Crystal record: Ge2HfZrO6 (R3m)

This crystal was derived from Pb2HfZrO6 (R3m; itself made from Pb2ZrTiO6 by substitution) by replacing Pb by Ge.

Method
Quantum ESPRESSO relaxed the cell in PBEsol, with PseudoDojo 0.4.1 norm-conserving PBEsol pseudopotentials, cutoffs of 80 Ry for the orbitals and 320 Ry for the density, and Gaussian smearing of 0.02 eV. That geometry also served for G0W0@PBE (VASP). A copy was also relaxed with the machine-learned potential SevenNet-0.

Computing times, on virtual CPUs of a shared server
Method | k-points | One run
PBEsol (Quantum ESPRESSO) | 5×5×5 | 2.7 min on 4 CPUs
PBE0 (VASP) | 3×3×3 | not given
G0W0@PBE (VASP) | 2×2×2 | not given
SevenNet-0 | n/a | under 1 s on 1 CPU
One run is the wall time to compute the 10-atom cell from scratch, at fixed geometry with those k-points, plus any analysis of its bands, orbitals and charges, which differs between methods.

The G0W0@PBE gap is rough, as its k-mesh is coarse. In PBEsol, the valence edge lies off the points of symmetry and was only roughly located, which at times puts the hole mass 10% or more off. A review of the runs doubts the band gap from PBE0 (VASP), as the step to a band edge, which was taken from another method's bands, may not hold here.

Structure
The crystal is trigonal (R3m). Its primitive cell in extended XYZ format, in Å:
10
Lattice="2.8874 -4.8365 -1.667 0 -4.8365 3.3341 -2.8874 -4.8365 -1.667" pbc="T T T"
O 0 -8.254 -1.823
O 0 -5.848 1.496
O 1.579 -8.254 0.911
O -1.296 -5.848 -0.748
O -1.579 -8.254 0.911
O 1.296 -5.848 -0.748
Zr 0 -0.192 0
Hf 0 -7.433 0
Ge 0 -11.803 0
Ge 0 -4.542 0

Hf has 6 O at 2.00 to 2.18 Å; Zr has 6 O at 2.01 to 2.21 Å; Ge has 3 O at 1.99 Å.

Properties
Property | Method and value
Band gap (eV) | PBEsol gives 3.52, G0W0@PBE gives 4.81
Formation energy (eV/atom) | PBEsol gives −2.514, SevenNet-0 gives −2.498
Volume per atom (Å³) | PBEsol gives 13.97, SevenNet-0 gives 14.59
Bulk modulus (GPa) | SevenNet-0 gives 95
Harmonic-mean electron mass (m_e) | PBEsol gives 0.689
Harmonic-mean hole mass (m_e) | PBEsol gives 1.45

In PBEsol the gap is nearly direct; the valence edge is mainly O p and Ge s.

Stability
At 0 K, SevenNet-0 finds no imaginary vibration in a supercell of 80 atoms.